Relaxed structures: Sr3Pd7In2

In Sr3Pd7In2, one Sr atom in 12 (20-fold site) was replaced by Na or Ba. All runs used one cell of 48 atoms, in which the atoms and the lattice relaxed.

Sr3Pd7In2 (R-3m), relaxed in r2SCAN:
{"group": "R-3m", "cell": {"a": 5.745, "c": 26.121}, "sites": [["In", "6c", 0, 0, 0.3326], ["Pd", "3b", 0, 0, 0.5], ["Pd", "18h", 0.0017, 0.5009, 0.082], ["Sr", "3a", 0, 0, 0], ["Sr", "6c", 0, 0, 0.1401]]}

Sr3Pd7In2 (R-3m), relaxed in PBEsol:
{"group": "R-3m", "cell": {"a": 5.684, "c": 25.922}, "sites": [["In", "6c", 0, 0, 0.3329], ["Pd", "3b", 0, 0, 0.5], ["Pd", "18h", 0.0009, 0.5004, 0.0824], ["Sr", "3a", 0, 0, 0], ["Sr", "6c", 0, 0, 0.1401]]}

Sr3Pd7In2 (R-3m), relaxed in HSE06:
{"group": "R-3m", "cell": {"a": 5.78, "c": 26.125}, "sites": [["In", "6c", 0, 0, 0.3326], ["Pd", "3b", 0, 0, 0.5], ["Pd", "18h", 0.0017, 0.5008, 0.0814], ["Sr", "3a", 0, 0, 0], ["Sr", "6c", 0, 0, 0.1399]]}

Na substituting for Sr (20-fold site) in Sr3Pd7In2 (R-3m), 1 in 12, relaxed in r2SCAN:
{"group": "R-3m", "cell": {"a": 11.455, "c": 26.113}, "sites": [["In", "6c", 0, 0, 0.3324], ["In", "18h", 0.0094, 0.5047, 0.6672], ["Na", "3a", 0, 0, 0], ["Pd", "3b", 0, 0, 0.5], ["Pd", "9d", 0, 0.5, 0.5], ["Pd", "18h", 0.083, 0.166, 0.5857], ["Pd", "18h", 0.0838, 0.1676, 0.7482], ["Pd", "36i", 0.0004, 0.2532, 0.9172], ["Sr", "6c", 0, 0, 0.1345], ["Sr", "9e", 0, 0.5, 0], ["Sr", "18h", 0.0011, 0.5006, 0.8599]]}

Na substituting for Sr (20-fold site) in Sr3Pd7In2 (R-3m), 1 in 12, relaxed in PBEsol:
{"group": "R-3m", "cell": {"a": 11.337, "c": 25.917}, "sites": [["In", "6c", 0, 0, 0.3327], ["In", "18h", 0.0086, 0.5043, 0.6668], ["Na", "3a", 0, 0, 0], ["Pd", "3b", 0, 0, 0.5], ["Pd", "9d", 0, 0.5, 0.5], ["Pd", "18h", 0.0832, 0.1663, 0.5851], ["Pd", "18h", 0.0836, 0.1672, 0.7487], ["Pd", "36i", 0, 0.2528, 0.9168], ["Sr", "6c", 0, 0, 0.1352], ["Sr", "9e", 0, 0.5, 0], ["Sr", "18h", 0.0009, 0.5004, 0.8599]]}

Na substituting for Sr (20-fold site) in Sr3Pd7In2 (R-3m), 1 in 12, relaxed in HSE06:
{"group": "R-3m", "cell": {"a": 11.529, "c": 26.113}, "sites": [["In", "6c", 0, 0, 0.3324], ["In", "18h", 0.009, 0.5045, 0.6672], ["Na", "3a", 0, 0, 0], ["Pd", "3b", 0, 0, 0.5], ["Pd", "9d", 0, 0.5, 0.5], ["Pd", "18h", 0.083, 0.1661, 0.5863], ["Pd", "18h", 0.0838, 0.1676, 0.7476], ["Pd", "36i", 0.0004, 0.2536, 0.9178], ["Sr", "6c", 0, 0, 0.1335], ["Sr", "9e", 0, 0.5, 0], ["Sr", "18h", 0.0016, 0.5008, 0.8601]]}

Ba substituting for Sr (20-fold site) in Sr3Pd7In2 (R-3m), 1 in 12, relaxed in r2SCAN:
{"group": "R-3m", "cell": {"a": 11.518, "c": 26.118}, "sites": [["Ba", "3a", 0, 0, 0], ["In", "6c", 0, 0, 0.3325], ["In", "18h", 0.0042, 0.5021, 0.3326], ["Pd", "3b", 0, 0, 0.5], ["Pd", "9d", 0, 0.5, 0.5], ["Pd", "18h", 0.0826, 0.1653, 0.5843], ["Pd", "18h", 0.0835, 0.167, 0.7491], ["Pd", "36i", 0.001, 0.2523, 0.9182], ["Sr", "6c", 0, 0, 0.1402], ["Sr", "9e", 0, 0.5, 0], ["Sr", "18h", 0.0001, 0.5, 0.8597]]}

Ba substituting for Sr (20-fold site) in Sr3Pd7In2 (R-3m), 1 in 12, relaxed in PBEsol:
{"group": "R-3m", "cell": {"a": 11.392, "c": 25.918}, "sites": [["Ba", "3a", 0, 0, 0], ["In", "6c", 0, 0, 0.3329], ["In", "18h", 0.0037, 0.5018, 0.3329], ["Pd", "3b", 0, 0, 0.5], ["Pd", "9d", 0, 0.5, 0.5], ["Pd", "18h", 0.0829, 0.1658, 0.5839], ["Pd", "18h", 0.0833, 0.1666, 0.7495], ["Pd", "36i", 0.0005, 0.2517, 0.9177], ["Sr", "6c", 0, 0, 0.1402], ["Sr", "9e", 0, 0.5, 0], ["Sr", "18h", 0.0001, 0.5, 0.8597]]}

Ba substituting for Sr (20-fold site) in Sr3Pd7In2 (R-3m), 1 in 12, relaxed in HSE06:
{"group": "R-3m", "cell": {"a": 11.586, "c": 26.125}, "sites": [["Ba", "3a", 0, 0, 0], ["In", "6c", 0, 0, 0.3325], ["In", "18h", 0.0038, 0.5019, 0.3325], ["Pd", "3b", 0, 0, 0.5], ["Pd", "9d", 0, 0.5, 0.5], ["Pd", "18h", 0.0827, 0.1653, 0.5849], ["Pd", "18h", 0.0835, 0.167, 0.7485], ["Pd", "36i", 0.0009, 0.2521, 0.9187], ["Sr", "6c", 0, 0, 0.1404], ["Sr", "9e", 0, 0.5, 0], ["Sr", "18h", 0, 0.5, 0.1402]]}
